Computed properties of Fe3Co2Mn (Cmmm)

Fe3Co2Mn was modelled from Fe3Co2Ni (Cmmm; itself made from CoFe by substitution) by replacing Ni by Mn.

We optimised the atoms and lattice with plane-wave PBE in Quantum ESPRESSO, keeping the symmetry. For comparison we relaxed it with the machine-learned potential PET-OMat-S.

Computing times, on virtual CPUs of a shared server
Method | k-points | One run
PBE (Quantum ESPRESSO) | 11×11×13 | 3.6 min on 16 CPUs
PET-OMat-S | n/a | under 1 s on 1 CPU
One run is the wall time to compute the 6-atom cell from scratch, at fixed geometry with those k-points, plus any analysis of its bands, orbitals and charges, which differs between methods.

The density of states is a broadened average over interpolated bands, and can be 20% or more from the value at the Fermi level itself. The formation energy's elemental references include antiferromagnetic fcc Mn. The spins were started parallel, and another order may lie lower.

Property | PBE | PET-OMat-S
Formation energy (eV/atom) | 0.012 | 0.013
Spin moment per atom (μB) | 2.17 | n/a
Volume per atom (Å³) | 11.48 | 11.35
Bulk modulus (GPa) | n/a | 193
Density of states at E_F (states/eV per atom) | 0.76 | n/a

It has no band gap in PBE, and the states at the Fermi level are mainly Mn d and Fe d.

At 0 K, PET-OMat-S finds no imaginary vibration in a supercell of 12 atoms.

data_Fe3Co2Mn
_symmetry_space_group_name_H-M 'Cmmm'
_symmetry_Int_Tables_number 65
_cell_length_a 4.036
_cell_length_b 12.102
_cell_length_c 2.819
_cell_angle_alpha 90
_cell_angle_beta 90
_cell_angle_gamma 90
loop_
_atom_site_label
_atom_site_fract_x
_atom_site_fract_y
_atom_site_fract_z
Fe1 0 0.1668 0
Fe2 0 0.5 0
Co1 0 0.333 0.5
Mn1 0 0 0.5